Relaxed structures: Ge7SSe2Te4

In Ge7SSe2Te4, one Te atom in 12 (site 2 of 4) was replaced by As or Bi. All runs used one cell of 42 atoms, in which the atoms and the lattice relaxed.

Ge7SSe2Te4 (Cm), relaxed in r2SCAN:
{"group": "Cm", "cell": {"a": 7.705, "b": 4.063, "c": 23.462, "beta": 99.02}, "sites": [["Ge", "2a", 0.0139, 0, 0.0021], ["Ge", "2a", 0.0834, 0.5, 0.8511], ["Ge", "2a", 0.1574, 0, 0.6996], ["Ge", "2a", 0.2306, 0.5, 0.5745], ["Ge", "2a", 0.3019, 0, 0.4396], ["Ge", "2a", 0.372, 0.5, 0.288], ["Ge", "2a", 0.4442, 0, 0.1529], ["S", "2a", 0.3648, 0, 0.6306], ["Se", "2a", 0.0926, 0, 0.2146], ["Se", "2a", 0.4498, 0.5, 0.5014], ["Te", "2a", 0.0345, 0.5, 0.3591], ["Te", "2a", 0.1783, 0.5, 0.0728], ["Te", "2a", 0.2485, 0, 0.9218], ["Te", "2a", 0.318, 0.5, 0.7709]]}

Ge7SSe2Te4 (Cm), relaxed in PBEsol:
{"group": "Cm", "cell": {"a": 7.215, "b": 4.045, "c": 23.214, "beta": 97.31}, "sites": [["Ge", "2a", 0.0738, 0.5, 0.7131], ["Ge", "2a", 0.1511, 0, 0.4256], ["Ge", "2a", 0.2194, 0.5, 0.1504], ["Ge", "2a", 0.282, 0, 0.8468], ["Ge", "2a", 0.3553, 0.5, 0.5604], ["Ge", "2a", 0.4459, 0, 0.3028], ["Ge", "2a", 0.4992, 0.5, 0.9986], ["S", "2a", 0.2486, 0.5, 0.3682], ["Se", "2a", 0.3921, 0.5, 0.7841], ["Se", "2a", 0.4628, 0, 0.4973], ["Te", "2a", 0.0512, 0, 0.2295], ["Te", "2a", 0.113, 0.5, 0.9262], ["Te", "2a", 0.1842, 0, 0.6403], ["Te", "2a", 0.3323, 0, 0.0777]]}

Ge7SSe2Te4 (Cm), relaxed in HSE06:
{"group": "Cm", "cell": {"a": 7.604, "b": 4.062, "c": 23.439, "beta": 99.21}, "sites": [["Ge", "2a", 0.0095, 0, 0.9983], ["Ge", "2a", 0.0829, 0.5, 0.7127], ["Ge", "2a", 0.1559, 0, 0.4257], ["Ge", "2a", 0.2291, 0.5, 0.1492], ["Ge", "2a", 0.2905, 0, 0.8472], ["Ge", "2a", 0.3619, 0.5, 0.5606], ["Ge", "2a", 0.4551, 0, 0.3009], ["S", "2a", 0.2366, 0.5, 0.3687], ["Se", "2a", 0.3811, 0.5, 0.785], ["Se", "2a", 0.4519, 0, 0.4984], ["Te", "2a", 0.0462, 0, 0.2287], ["Te", "2a", 0.1067, 0.5, 0.927], ["Te", "2a", 0.1768, 0, 0.6408], ["Te", "2a", 0.3267, 0, 0.0779]]}

As substituting for Te (site 2 of 4) in Ge7SSe2Te4 (Cm), 1 in 12, relaxed in r2SCAN:
42
Lattice="-3.9242 -6.0021 0.0645 -3.9242 6.0021 0.0645 4.1407 0 -23.0742" pbc="T T T"
Ge 4.075 0 -22.994
Ge 0.149 -2.003 -22.923
Ge 0.149 2.003 -22.923
Te -0.861 -4.002 -21.291
Te -0.883 0 -21.291
Te -0.861 4.002 -21.291
Ge -2.677 -2.019 -19.352
Ge 1.208 0 -19.426
Ge -2.677 2.019 -19.352
Se 0.262 -1.981 -18.019
Se -3.584 0 -17.968
Se 0.262 1.981 -18.019
Ge -1.584 0 -16.275
Ge -1.759 -4.174 -16.165
Ge -1.759 4.174 -16.165
Te -2.678 -2.006 -14.7
As 1.194 0 -14.735
Te -2.678 2.006 -14.7
Ge -4.655 0 -12.993
Ge -0.535 -1.943 -12.942
Ge -0.535 1.943 -12.942
Se -1.477 -3.98 -11.509
Se -1.47 0 -11.463
Se -1.477 3.98 -11.509
Ge 0.528 0 -9.851
Ge -3.419 -1.999 -9.823
Ge -3.419 1.999 -9.823
S -0.3 -2.004 -8.529
S -4.225 0 -8.473
S -0.3 2.004 -8.529
Ge -2.347 -4 -6.92
Ge -2.346 0 -6.93
Ge -2.347 4 -6.92
Te 0.62 0 -5.307
Te -3.301 -1.998 -5.247
Te -3.301 1.998 -5.247
Ge -1.175 -2 -3.422
Ge -5.102 0 -3.351
Ge -1.175 2 -3.422
Te -2.186 0 -1.773
Te -6.111 -2.002 -1.702
Te -6.111 2.002 -1.702

As substituting for Te (site 2 of 4) in Ge7SSe2Te4 (Cm), 1 in 12, relaxed in PBEsol (doubtful: it relaxed to a cell whose proportions differ from the given one's by over 8%):
42
Lattice="-3.598 -5.9802 -0.0327 -3.598 5.9802 -0.0327 3.2255 0 -23.0388" pbc="T T T"
Ge -0.331 -1.995 -23.014
Ge -3.936 0 -23.047
Ge -0.331 1.995 -23.014
Te -1.399 -3.984 -21.358
Te -1.408 0 -21.356
Te -1.399 3.984 -21.358
Ge -2.869 -1.994 -19.475
Ge 0.714 0 -19.467
Ge -2.869 1.994 -19.475
Se -3.864 0 -18.063
Se -0.312 -1.979 -18.048
Se -0.312 1.979 -18.048
Ge -1.748 0 -16.374
Ge -1.95 -4.157 -16.289
Ge -1.95 4.157 -16.289
Te -2.89 -1.995 -14.781
Te -2.89 1.995 -14.781
As 0.654 0 -14.722
Ge -4.549 0 -13.139
Ge -0.735 -1.904 -13.016
Ge -0.735 1.904 -13.016
Se -1.741 -3.958 -11.529
Se -1.749 0 -11.494
Se -1.741 3.958 -11.529
Ge -3.318 -2.003 -9.933
Ge 0.301 0 -9.887
Ge -3.318 2.003 -9.933
S -4.196 0 -8.556
S -0.601 -1.994 -8.525
S -0.601 1.994 -8.525
Ge -2.21 -3.987 -7.053
Ge -2.216 0 -7.055
Ge -2.21 3.987 -7.053
Te -3.206 -1.994 -5.35
Te -3.206 1.994 -5.35
Te 0.391 0 -5.319
Ge -1.057 -1.995 -3.493
Ge -4.659 0 -3.529
Ge -1.057 1.995 -3.493
Te -5.716 -1.993 -1.851
Te -5.716 1.993 -1.851
Te -2.119 0 -1.819

Bi substituting for Te (site 2 of 4) in Ge7SSe2Te4 (Cm), 1 in 12, relaxed in r2SCAN:
42
Lattice="-3.9665 -6.0354 0.0691 -3.9665 6.0354 0.0691 4.2054 0 -23.1233" pbc="T T T"
Ge 4.131 0 -23.072
Ge 0.162 -2.01 -23.001
Ge 0.162 2.01 -23.001
Te -0.853 -4.026 -21.375
Te -0.841 0 -21.366
Te -0.853 4.026 -21.375
Ge -2.717 -2.007 -19.452
Ge 1.276 0 -19.516
Ge -2.717 2.007 -19.452
Se 0.323 -2.019 -18.131
Se -3.659 0 -18.057
Se 0.323 2.019 -18.131
Ge -1.714 -4.028 -16.336
Ge -1.681 0 -16.306
Ge -1.714 4.028 -16.336
Bi 1.181 0 -14.771
Te -2.698 -2.003 -14.726
Te -2.698 2.003 -14.726
Ge -0.574 -1.968 -12.921
Ge -0.574 1.968 -12.921
Ge -4.592 0 -12.819
Se -1.453 0 -11.453
Se -1.488 -4.025 -11.44
Se -1.488 4.025 -11.44
Ge -3.466 -2.019 -9.77
Ge 0.555 0 -9.839
Ge -3.466 2.019 -9.77
S -0.281 -2.019 -8.509
S -0.281 2.019 -8.509
S -4.267 0 -8.427
Ge -2.369 -4.02 -6.906
Ge -2.382 0 -6.907
Ge -2.369 4.02 -6.906
Te 0.64 0 -5.307
Te -3.326 -2.011 -5.229
Te -3.326 2.011 -5.229
Ge -1.193 -2.011 -3.425
Ge -5.163 0 -3.361
Ge -1.193 2.011 -3.425
Te -2.2 0 -1.778
Te -6.166 -2.012 -1.71
Te -6.166 2.012 -1.71

Bi substituting for Te (site 2 of 4) in Ge7SSe2Te4 (Cm), 1 in 12, relaxed in PBEsol (doubtful: it relaxed to a cell whose proportions differ from the given one's by over 8%):
42
Lattice="-3.6124 -6.0452 -0.0328 -3.6124 6.0452 -0.0328 3.2374 0 -23.0298" pbc="T T T"
Ge -3.969 0 -23.061
Ge -0.36 -2.014 -23.032
Ge -0.36 2.014 -23.032
Te -1.416 -4.026 -21.378
Te -1.402 0 -21.374
Te -1.416 4.026 -21.378
Ge -2.909 -2.008 -19.548
Ge 0.736 0 -19.481
Ge -2.909 2.008 -19.548
Se -0.282 -2.016 -18.096
Se -3.922 0 -18.139
Se -0.282 2.016 -18.096
Ge -1.868 -4.025 -16.438
Ge -1.858 0 -16.412
Ge -1.868 4.025 -16.438
Te -2.893 -2.017 -14.785
Te -2.893 2.017 -14.785
Bi 0.689 0 -14.738
Ge -4.408 0 -12.954
Ge -0.78 -1.981 -12.948
Ge -0.78 1.981 -12.948
Se -1.747 -4.037 -11.456
Se -1.742 0 -11.476
Se -1.747 4.037 -11.456
Ge -3.34 -2.024 -9.854
Ge 0.307 0 -9.853
Ge -3.34 2.024 -9.854
S -0.59 -2.027 -8.498
S -4.226 0 -8.506
S -0.59 2.027 -8.498
Ge -2.23 -4.029 -7.02
Ge -2.244 0 -7.012
Ge -2.23 4.029 -7.02
Te -3.224 -2.015 -5.324
Te 0.389 0 -5.3
Te -3.224 2.015 -5.324
Ge -1.087 -2.011 -3.484
Ge -4.695 0 -3.52
Ge -1.087 2.011 -3.484
Te -5.743 -2.014 -1.852
Te -5.743 2.014 -1.852
Te -2.13 0 -1.815
